Relaxed structures: SrLa3Al8

In SrLa3Al8, every Sr atom was replaced by Ca or Ba. Each began in the structure of SrLa3Al8, and the atoms and the lattice relaxed within its symmetry.

SrLa3Al8 (P3m1), relaxed in TM (VASP):
{"group": "P3m1", "cell": {"a": 5.735, "c": 9.332}, "sites": [["Al", "1c", "2/3", "1/3", 0.4312], ["Al", "1c", "2/3", "1/3", 0.9336], ["Al", "3d", 0.0082, 0.5041, 0.1861], ["Al", "3d", 0.3269, 0.1635, 0.6804], ["La", "1a", 0, 0, 0.3645], ["La", "1b", "1/3", "2/3", 0.5056], ["La", "1b", "1/3", "2/3", 0.865], ["Sr", "1a", 0, 0, 0.0002]]}

SrLa3Al8 (P3m1), relaxed in r2SCAN+SOC (our DFT code):
{"group": "P3m1", "cell": {"a": 5.786, "c": 9.399}, "sites": [["Al", "1c", "2/3", "1/3", 0.431], ["Al", "1c", "2/3", "1/3", 0.9337], ["Al", "3d", 0.0091, 0.5046, 0.1863], ["Al", "3d", 0.3266, 0.1633, 0.6802], ["La", "1a", 0, 0, 0.3641], ["La", "1b", "1/3", "2/3", 0.5065], ["La", "1b", "1/3", "2/3", 0.8643], ["Sr", "1a", 0, 0, 0.0006]]}

CaLa3Al8 (P3m1), relaxed in PBEsol (our DFT code):
{"group": "P3m1", "cell": {"a": 5.696, "c": 9.251}, "sites": [["Al", "1c", "2/3", "1/3", 0.4296], ["Al", "1c", "2/3", "1/3", 0.9338], ["Al", "3d", 0.0085, 0.5043, 0.1826], ["Al", "3d", 0.3255, 0.1627, 0.6835], ["Ca", "1a", 0, 0, 0.0003], ["La", "1a", 0, 0, 0.3658], ["La", "1b", "1/3", "2/3", 0.5072], ["La", "1b", "1/3", "2/3", 0.8646]]}

CaLa3Al8 (P3m1), relaxed in r2SCAN+SOC (our DFT code):
{"group": "P3m1", "cell": {"a": 5.739, "c": 9.334}, "sites": [["Al", "1c", "2/3", "1/3", 0.4291], ["Al", "1c", "2/3", "1/3", 0.9343], ["Al", "3d", 0.0081, 0.5041, 0.1824], ["Al", "3d", 0.3263, 0.1631, 0.6838], ["Ca", "1a", 0, 0, 0.0002], ["La", "1a", 0, 0, 0.3654], ["La", "1b", "1/3", "2/3", 0.5065], ["La", "1b", "1/3", "2/3", 0.8655]]}

BaLa3Al8 (P3m1), relaxed in PBEsol (our DFT code):
{"group": "P3m1", "cell": {"a": 5.78, "c": 9.341}, "sites": [["Al", "1c", "2/3", "1/3", 0.4329], ["Al", "1c", "2/3", "1/3", 0.9331], ["Al", "3d", 0.0112, 0.5056, 0.1905], ["Al", "3d", 0.3251, 0.1626, 0.6765], ["Ba", "1a", 0, 0, 0.0023], ["La", "1a", 0, 0, 0.3582], ["La", "1b", "1/3", "2/3", 0.5073], ["La", "1b", "1/3", "2/3", 0.8648]]}

BaLa3Al8 (P3m1), relaxed in TM (VASP):
{"group": "P3m1", "cell": {"a": 5.774, "c": 9.376}, "sites": [["Al", "1c", "2/3", "1/3", 0.433], ["Al", "1c", "2/3", "1/3", 0.9333], ["Al", "3d", 0.0096, 0.5048, 0.1903], ["Al", "3d", 0.3268, 0.1634, 0.6766], ["Ba", "1a", 0, 0, 0.0011], ["La", "1a", 0, 0, 0.3593], ["La", "1b", "1/3", "2/3", 0.5054], ["La", "1b", "1/3", "2/3", 0.8668]]}

BaLa3Al8 (P3m1), relaxed in r2SCAN+SOC (our DFT code):
{"group": "P3m1", "cell": {"a": 5.83, "c": 9.461}, "sites": [["Al", "1c", "2/3", "1/3", 0.4331], ["Al", "1c", "2/3", "1/3", 0.9329], ["Al", "3d", 0.0104, 0.5052, 0.1911], ["Al", "3d", 0.3269, 0.1635, 0.6759], ["Ba", "1a", 0, 0, 0.0015], ["La", "1a", 0, 0, 0.3591], ["La", "1b", "1/3", "2/3", 0.5061], ["La", "1b", "1/3", "2/3", 0.8657]]}
